Relaxed structures: PdCr2Te4

One point defect at a time was put into PdCr2Te4: Cr vacancy; Te-on-Cr antisite; Pd-on-Te antisite. The perfect cell has 28 atoms. Its lattice was held, and the atoms relaxed.

PdCr2Te4 (I41/amd), spin-polarized, relaxed in r2SCAN:
{"group": "I4_1/amd", "origin": 2, "cell": {"a": 7.986, "c": 11.294}, "sites": [["Cr", "8c", 0, 0, 0], ["Pd", "4b", 0, 0.25, 0.375], ["Te", "16h", 0, 0.0179, 0.7588]]}

A neutral Cr vacancy in PdCr2Te4 (I41/amd), 28-atom cell, spin-polarized, relaxed in r2SCAN:
{"group": "P2/m", "cell": {"a": 7.986, "b": 7.986, "c": 11.294, "beta": 90.0}, "sites": [["Cr", "1a", 0, 0, 0], ["Cr", "1d", 0.5, 0, 0], ["Cr", "1h", 0.5, 0.5, 0.5], ["Cr", "4o", 0.2526, 0.2509, 0.2488], ["Pd", "2m", 0.2465, 0, 0.6198], ["Pd", "2n", 0.2408, 0.5, 0.8698], ["Te", "2m", 0.0203, 0, 0.2397], ["Te", "2m", 0.4847, 0, 0.2429], ["Te", "2n", 0.024, 0.5, 0.2631], ["Te", "2n", 0.484, 0.5, 0.258], ["Te", "4o", 0.2485, 0.2339, 0.0074], ["Te", "4o", 0.2568, 0.2658, 0.4877]]}

A neutral Cr vacancy in PdCr2Te4 (I41/amd), 28-atom cell, spin-polarized, relaxed in PBEsol:
{"group": "P2/m", "cell": {"a": 7.839, "b": 7.839, "c": 11.085, "beta": 90.0}, "sites": [["Cr", "1a", 0, 0, 0], ["Cr", "1d", 0.5, 0, 0], ["Cr", "1h", 0.5, 0.5, 0.5], ["Cr", "4o", 0.2536, 0.251, 0.2485], ["Pd", "2m", 0.2446, 0, 0.6199], ["Pd", "2n", 0.2398, 0.5, 0.8696], ["Te", "2m", 0.0223, 0, 0.2399], ["Te", "2m", 0.4852, 0, 0.243], ["Te", "2n", 0.0266, 0.5, 0.2653], ["Te", "2n", 0.4848, 0.5, 0.2586], ["Te", "4o", 0.2486, 0.2333, 0.0077], ["Te", "4o", 0.2585, 0.2677, 0.4868]]}

A neutral Te-on-Cr antisite in PdCr2Te4 (I41/amd), 28-atom cell, spin-polarized, relaxed in r2SCAN:
{"group": "P2/m", "cell": {"a": 7.986, "b": 7.986, "c": 11.294, "beta": 90.0}, "sites": [["Cr", "1a", 0, 0, 0], ["Cr", "1d", 0.5, 0, 0], ["Cr", "1h", 0.5, 0.5, 0.5], ["Cr", "4o", 0.2557, 0.2479, 0.2461], ["Pd", "2m", 0.2451, 0, 0.6277], ["Pd", "2n", 0.2494, 0.5, 0.8766], ["Te", "1f", 0, 0.5, 0.5], ["Te", "2m", 0.0228, 0, 0.2381], ["Te", "2m", 0.488, 0, 0.2377], ["Te", "2n", 0.0294, 0.5, 0.2369], ["Te", "2n", 0.4845, 0.5, 0.2566], ["Te", "4o", 0.2516, 0.2294, 0.0057], ["Te", "4o", 0.2719, 0.2513, 0.4857]]}

A neutral Te-on-Cr antisite in PdCr2Te4 (I41/amd), 28-atom cell, spin-polarized, relaxed in PBEsol:
{"group": "P2/m", "cell": {"a": 7.839, "b": 7.839, "c": 11.085, "beta": 90.0}, "sites": [["Cr", "1a", 0, 0, 0], ["Cr", "1d", 0.5, 0, 0], ["Cr", "1h", 0.5, 0.5, 0.5], ["Cr", "4o", 0.2611, 0.2459, 0.2441], ["Pd", "2m", 0.2398, 0, 0.6262], ["Pd", "2n", 0.244, 0.5, 0.8752], ["Te", "1f", 0, 0.5, 0.5], ["Te", "2m", 0.0264, 0, 0.2378], ["Te", "2m", 0.4944, 0, 0.2372], ["Te", "2n", 0.0402, 0.5, 0.2337], ["Te", "2n", 0.4883, 0.5, 0.2572], ["Te", "4o", 0.2515, 0.2285, 0.0043], ["Te", "4o", 0.2758, 0.2505, 0.482]]}

A neutral Pd-on-Te antisite in PdCr2Te4 (I41/amd), 28-atom cell, spin-polarized, relaxed in r2SCAN:
28
Lattice="3.993 3.993 -5.647 3.993 3.993 5.647 7.9861 -7.9861 0" pbc="T T T"
Cr 4.017 1.989 -4.235
Te 5.871 0.005 -4.115
Te 11.96 -1.873 -1.537
Te 4.016 -1.85 -1.492
Te 3.999 1.84 -1.518
Cr 2.012 -0.015 -1.4
Cr 6.013 0.008 -1.389
Cr 9.964 -0.003 -1.425
Te 7.981 -1.874 -1.329
Te 7.993 1.906 -1.288
Pd 3.999 3.985 -0.001
Te 14.124 -0.075 1.25
Te 1.861 -0.009 1.309
Te 9.841 -0.007 1.307
Cr 7.969 -6.015 1.382
Cr 7.969 -1.998 1.397
Te 6.126 0.039 1.353
Cr 8.001 2.01 1.431
Te 6.12 -4.003 1.497
Te 9.823 -4.011 1.485
Te 6.138 3.996 1.519
Pd 11.994 -0.04 2.806
Pd 3.983 0.085 2.877
Te 7.976 -2.154 4.117
Cr 9.957 -4.009 4.206
Te 11.976 -2.223 4.287
Pd 3.981 2.333 4.465
Pd 7.981 -0.017 5.631

A neutral Pd-on-Te antisite in PdCr2Te4 (I41/amd), 28-atom cell, spin-polarized, relaxed in PBEsol:
28
Lattice="3.9193 3.9193 -5.5427 3.9193 3.9193 5.5427 7.8386 -7.8386 0" pbc="T T T"
Te 5.772 0.003 -4.021
Te 3.961 -1.808 -1.459
Te 11.721 -1.828 -1.508
Te 3.914 1.79 -1.509
Cr 9.765 0.011 -1.392
Te 7.839 -1.84 -1.301
Cr 5.921 0.014 -1.347
Te 7.844 1.887 -1.261
Pd 3.914 3.904 -0.015
Te 13.872 -0.074 1.222
Te 1.818 -0.018 1.273
Te 6.007 0.049 1.338
Te 9.655 -0.002 1.283
Cr 7.826 -5.897 1.364
Cr 7.812 -1.942 1.37
Cr 7.849 1.981 1.408
Cr 7.863 5.85 1.361
Te 6.014 -3.926 1.476
Te 9.627 -3.922 1.453
Te 6.016 3.927 1.487
Pd 11.779 -0.043 2.755
Pd 3.89 0.119 2.835
Te 7.848 -2.135 4.04
Cr 9.793 -3.968 4.119
Te 11.756 -2.189 4.214
Cr 5.888 3.875 4.154
Pd 3.922 2.285 4.389
Pd 7.838 -0.025 5.525
